Relaxed structures: Eu2SeTe

Biaxial strain was applied to Eu2SeTe in the (0001) plane. Positive strain is tensile. Indices refer to the conventional cell of the ordered crystal (R-3m). On the cubic axes of the simpler crystal in which Se and Te aren't told apart, (0001) is of the type {111}. The atoms and the rest of the lattice relaxed, so that the only stress is the imposed one.

Eu2SeTe (R-3m), -1.6% biaxial strain in the (0001) plane, spin-polarized, relaxed in PBE (VASP):
{"group": "R-3m", "cell": {"a": 4.379, "c": 22.207}, "sites": [["Eu", "6c", 0, 0, 0.2557], ["Se", "3a", 0, 0, 0], ["Te", "3b", 0, 0, 0.5]]}

Eu2SeTe (R-3m), -0.8% biaxial strain in the (0001) plane, spin-polarized, relaxed in PBE (VASP):
{"group": "R-3m", "cell": {"a": 4.415, "c": 22.056}, "sites": [["Eu", "6c", 0, 0, 0.2557], ["Se", "3a", 0, 0, 0], ["Te", "3b", 0, 0, 0.5]]}

Eu2SeTe (R-3m), +0.8% biaxial strain in the (0001) plane, spin-polarized, relaxed in PBE (VASP):
{"group": "R-3m", "cell": {"a": 4.486, "c": 21.768}, "sites": [["Eu", "6c", 0, 0, 0.2557], ["Se", "3a", 0, 0, 0], ["Te", "3b", 0, 0, 0.5]]}

Eu2SeTe (R-3m), +1.6% biaxial strain in the (0001) plane, spin-polarized, relaxed in PBE (VASP):
{"group": "R-3m", "cell": {"a": 4.522, "c": 21.627}, "sites": [["Eu", "6c", 0, 0, 0.2557], ["Se", "3a", 0, 0, 0], ["Te", "3b", 0, 0, 0.5]]}

Eu2SeTe (R-3m), +1.6% biaxial strain in the (0001) plane, other dimensions held, spin-polarized, relaxed in PBE (VASP):
{"group": "R-3m", "cell": {"a": 4.522, "c": 21.916}, "sites": [["Eu", "6c", 0, 0, 0.2557], ["Se", "3a", 0, 0, 0], ["Te", "3b", 0, 0, 0.5]]}
